Relaxed structures: Ni3Cu3Sn2

In Ni3Cu3Sn2 at 3 GPa, every Sn atom was replaced by Al, Ge or In. Each began in the structure of Ni3Cu3Sn2, and the atoms and the lattice relaxed at 3 GPa within its symmetry.

Ni3Cu3Sn2 (R3m), at 3 GPa, relaxed in LDA (SIESTA):
{"group": "R3m", "cell": {"a": 4.14, "c": 20.39}, "sites": [["Cu", "3a", 0, 0, 0.1248], ["Cu", "3a", 0, 0, 0.2506], ["Cu", "3a", 0, 0, 0.8771], ["Ni", "3a", 0, 0, 0.3731], ["Ni", "3a", 0, 0, 0.6237], ["Ni", "3a", 0, 0, 0.7514], ["Sn", "3a", 0, 0, 0.0019], ["Sn", "3a", 0, 0, 0.4974]]}

Ni3Cu3Al2 (R3m), at 3 GPa, relaxed in r2SCAN (VASP):
{"group": "R3m", "cell": {"a": 3.997, "c": 19.627}, "sites": [["Al", "3a", 0, 0, 0.5021], ["Al", "3a", 0, 0, 0.9984], ["Cu", "3a", 0, 0, 0.1236], ["Cu", "3a", 0, 0, 0.7502], ["Cu", "3a", 0, 0, 0.8758], ["Ni", "3a", 0, 0, 0.2492], ["Ni", "3a", 0, 0, 0.3745], ["Ni", "3a", 0, 0, 0.6262]]}

Ni3Cu3Al2 (R3m), at 3 GPa, relaxed in PBEsol (VASP):
{"group": "R3m", "cell": {"a": 3.99, "c": 19.594}, "sites": [["Al", "3a", 0, 0, 0.5021], ["Al", "3a", 0, 0, 0.9984], ["Cu", "3a", 0, 0, 0.1236], ["Cu", "3a", 0, 0, 0.7502], ["Cu", "3a", 0, 0, 0.8758], ["Ni", "3a", 0, 0, 0.2493], ["Ni", "3a", 0, 0, 0.3745], ["Ni", "3a", 0, 0, 0.6262]]}

Ni3Cu3Al2 (R3m), at 3 GPa, relaxed in LDA (SIESTA):
{"group": "R3m", "cell": {"a": 3.95, "c": 19.398}, "sites": [["Al", "3a", 0, 0, 0.5019], ["Al", "3a", 0, 0, 0.9985], ["Cu", "3a", 0, 0, 0.1236], ["Cu", "3a", 0, 0, 0.7501], ["Cu", "3a", 0, 0, 0.8758], ["Ni", "3a", 0, 0, 0.2493], ["Ni", "3a", 0, 0, 0.3746], ["Ni", "3a", 0, 0, 0.6261]]}

Ni3Cu3Ge2 (R3m), at 3 GPa, relaxed in r2SCAN (VASP):
{"group": "R3m", "cell": {"a": 4.012, "c": 19.749}, "sites": [["Cu", "3a", 0, 0, 0.1248], ["Cu", "3a", 0, 0, 0.2499], ["Cu", "3a", 0, 0, 0.8768], ["Ge", "3a", 0, 0, 0.002], ["Ge", "3a", 0, 0, 0.4969], ["Ni", "3a", 0, 0, 0.373], ["Ni", "3a", 0, 0, 0.6249], ["Ni", "3a", 0, 0, 0.7516]]}

Ni3Cu3Ge2 (R3m), at 3 GPa, relaxed in PBEsol (VASP):
{"group": "R3m", "cell": {"a": 4.002, "c": 19.701}, "sites": [["Cu", "3a", 0, 0, 0.1231], ["Cu", "3a", 0, 0, 0.7502], ["Cu", "3a", 0, 0, 0.8752], ["Ge", "3a", 0, 0, 0.5031], ["Ge", "3a", 0, 0, 0.998], ["Ni", "3a", 0, 0, 0.2483], ["Ni", "3a", 0, 0, 0.3749], ["Ni", "3a", 0, 0, 0.6272]]}

Ni3Cu3Ge2 (R3m), at 3 GPa, relaxed in LDA (SIESTA):
{"group": "R3m", "cell": {"a": 3.973, "c": 19.553}, "sites": [["Cu", "3a", 0, 0, 0.1229], ["Cu", "3a", 0, 0, 0.7502], ["Cu", "3a", 0, 0, 0.8751], ["Ge", "3a", 0, 0, 0.5031], ["Ge", "3a", 0, 0, 0.9978], ["Ni", "3a", 0, 0, 0.2484], ["Ni", "3a", 0, 0, 0.3751], ["Ni", "3a", 0, 0, 0.6273]]}

Ni3Cu3In2 (R3m), at 3 GPa, relaxed in r2SCAN (VASP):
{"group": "R3m", "cell": {"a": 4.18, "c": 20.555}, "sites": [["Cu", "3a", 0, 0, 0.1243], ["Cu", "3a", 0, 0, 0.2507], ["Cu", "3a", 0, 0, 0.8765], ["In", "3a", 0, 0, 0.0014], ["In", "3a", 0, 0, 0.4983], ["Ni", "3a", 0, 0, 0.3739], ["Ni", "3a", 0, 0, 0.6249], ["Ni", "3a", 0, 0, 0.7501]]}

Ni3Cu3In2 (R3m), at 3 GPa, relaxed in PBEsol (VASP):
{"group": "R3m", "cell": {"a": 4.162, "c": 20.465}, "sites": [["Cu", "3a", 0, 0, 0.1235], ["Cu", "3a", 0, 0, 0.7494], ["Cu", "3a", 0, 0, 0.8757], ["In", "3a", 0, 0, 0.5017], ["In", "3a", 0, 0, 0.9986], ["Ni", "3a", 0, 0, 0.2499], ["Ni", "3a", 0, 0, 0.3751], ["Ni", "3a", 0, 0, 0.6262]]}

Ni3Cu3In2 (R3m), at 3 GPa, relaxed in LDA (SIESTA):
{"group": "R3m", "cell": {"a": 4.13, "c": 20.319}, "sites": [["Cu", "3a", 0, 0, 0.1244], ["Cu", "3a", 0, 0, 0.2506], ["Cu", "3a", 0, 0, 0.8767], ["In", "3a", 0, 0, 0.0014], ["In", "3a", 0, 0, 0.4983], ["Ni", "3a", 0, 0, 0.3738], ["Ni", "3a", 0, 0, 0.6248], ["Ni", "3a", 0, 0, 0.7501]]}
